Crystal record: CoTaO4 (I41md)

The starting structure is that of TiTaO4 (I41md), with Ti replaced by Co.

VASP relaxed the atoms and the lattice in PBE+U, with PBE PAW potentials (O, Co, Ta_pv), a 520 eV cutoff, Gaussian smearing of 0.05 eV, U = 3.32 eV on Co d and 5×5×5 k-points along the computed cell's own vectors. r2SCAN was run once at that geometry, with no U, from the same starting spins. The spins are collinear and spin–orbit coupling is left out, so no moment has an orbital part. An atom's moment is the part within a sphere round it, so the atoms' moments needn't add up to the cell's. In a test, such moments on V to Ni lay typically 0.2 to 0.4 μB from measured ordered moments. In a test, a search of spin orders like the one below ended with antiparallel spins for three in four known antiferromagnets, and with parallel ones for seven in eight ferromagnets.

Computing times, on virtual CPUs of a shared Intel Xeon server
Method | k-points | Work | Runs | Total CPU time
PBE+U (VASP) | 5×5×5 | 1 cell of 12 atoms, relaxed | 18 | 3.4 h
r2SCAN (VASP) | 5×5×5 | 1 cell of 12 atoms, fixed geometry | 1 | 19 min
A total includes any relaxation, mostly from another method's geometry, and further runs for band edges, spin states, other properties or references, whose cells and meshes can differ.

The PBE+U formation energy is against the pure elements, each relaxed by the same method but with no U on Co. It includes the fitted corrections of Wang et al. (2021) that the Materials Project uses: −0.687 eV for each O and −1.638 eV for each Co. In a test on known compounds, such values lay typically 0.05 eV per atom from measured enthalpies, and over 0.18 in one case of ten. It doesn't show whether the crystal is stable against other compounds.

The crystal is tetragonal (I41md). Its 12-atom cell in fractional coordinates:
a, b, c = 5.589, 5.589, 5.589 Å; α, β, γ = 107.58°, 107.58°, 113.33°
O 0.447 0.7365 0.7106
O 0.9539 0.2579 0.696
O 0.4865 0.2759 0.7894
O 0.0079 0.8118 0.804
O 0.0079 0.2039 0.196
O 0.4865 0.697 0.2106
O 0.5618 0.2579 0.304
O 0.0259 0.7365 0.2894
Co 0.7508 0.7508 0
Co 0.5008 0.0008 0.5
Ta 0.2606 0.2606 0
Ta 0.0106 0.5106 0.5

Spin moments in μB, in the same order of atoms:
PBE+U: 0.09 −0.08 −0.09 0.08 0.08 −0.09 −0.08 0.09 3.06 −3.06 −0.02 0.02
r2SCAN: 0.11 −0.08 −0.11 0.08 0.08 −0.11 −0.08 0.11 2.97 −2.97 −0.02 0.02

Net spin moment of the 12-atom cell: PBE+U gives 0.00 μB, r2SCAN gives 0.00 μB
Formation energy: PBE+U gives −2.433 eV/atom
Volume: PBE+U gives 11.16 Å³ per atom

In PBE+U the state given has antiparallel spins that cancel, and a gap at the computed k-points. Its spins started with sizes of 4 μB on Co. The crystal was first relaxed from a start with parallel spins, and two other patterns of signs were then tried at that geometry. The lower lay 78 meV per atom of Co below the first state, so it was relaxed in its turn and is the one given. The first had parallel spins, with a net moment of 8.00 μB for this cell. An order that wasn't tried may lie lower. The same was done from low starting moments on Co, which ended 16 meV per atom higher, with no moment on Co. The relaxation kept the symmetry of the atoms and their starting spins. Any distortions of under 0.02 Å were then averaged out.